Relaxed structures: Ta3NbO10

Biaxial strain was applied to Ta3NbO10 in the (001) plane. Positive strain is tensile. Indices refer to the conventional cell of the ordered crystal (Pmm2). The atoms and the rest of the lattice relaxed, so that the only stress is the imposed one.

Ta3NbO10 (Pmm2), +0.5% biaxial strain in the (001) plane, relaxed in PBE (VASP):
{"group": "Pmm2", "cell": {"a": 3.877, "b": 7.458, "c": 6.215}, "sites": [["Nb", "1b", 0, 0.5, 0.5266], ["O", "1a", 0, 0, 0.1203], ["O", "1b", 0, 0.5, 0.8697], ["O", "1c", 0.5, 0, 0.437], ["O", "1d", 0.5, 0.5, 0.5605], ["O", "2g", 0, 0.1731, 0.7024], ["O", "2g", 0, 0.3042, 0.3278], ["O", "2h", 0.5, 0.2654, 0.0189], ["Ta", "1a", 0, 0, 0.4654], ["Ta", "2g", 0, 0.251, 0.9982]]}

Ta3NbO10 (Pmm2), +1% biaxial strain in the (001) plane, relaxed in PBE (VASP):
{"group": "Pmm2", "cell": {"a": 3.896, "b": 7.495, "c": 6.197}, "sites": [["Nb", "1b", 0, 0.5, 0.5274], ["O", "1a", 0, 0, 0.122], ["O", "1b", 0, 0.5, 0.8723], ["O", "1c", 0.5, 0, 0.4399], ["O", "1d", 0.5, 0.5, 0.5599], ["O", "2g", 0, 0.1741, 0.7012], ["O", "2g", 0, 0.3067, 0.3261], ["O", "2h", 0.5, 0.2621, 0.016], ["Ta", "1a", 0, 0, 0.4672], ["Ta", "2g", 0, 0.2509, 0.9993]]}

Ta3NbO10 (Pmm2), +1.5% biaxial strain in the (001) plane, relaxed in PBE (VASP):
{"group": "Pmm2", "cell": {"a": 3.915, "b": 7.532, "c": 6.181}, "sites": [["Nb", "1b", 0, 0.5, 0.5282], ["O", "1a", 0, 0, 0.1239], ["O", "1b", 0, 0.5, 0.8748], ["O", "1c", 0.5, 0, 0.4428], ["O", "1d", 0.5, 0.5, 0.5595], ["O", "2g", 0, 0.1752, 0.6999], ["O", "2g", 0, 0.3094, 0.3243], ["O", "2h", 0.5, 0.2589, 0.0133], ["Ta", "1a", 0, 0, 0.469], ["Ta", "2g", 0, 0.2507, 0.0003]]}

Ta3NbO10 (Pmm2), +1.5% biaxial strain in the (001) plane, other dimensions held, relaxed in PBE (VASP):
{"group": "Pmm2", "cell": {"a": 3.915, "b": 7.532, "c": 6.234}, "sites": [["Nb", "1b", 0, 0.5, 0.5263], ["O", "1a", 0, 0, 0.1251], ["O", "1b", 0, 0.5, 0.8754], ["O", "1c", 0.5, 0, 0.4435], ["O", "1d", 0.5, 0.5, 0.5599], ["O", "2g", 0, 0.175, 0.7005], ["O", "2g", 0, 0.3101, 0.3234], ["O", "2h", 0.5, 0.2581, 0.0133], ["Ta", "1a", 0, 0, 0.4704], ["Ta", "2g", 0, 0.2505, 0.9996]]}
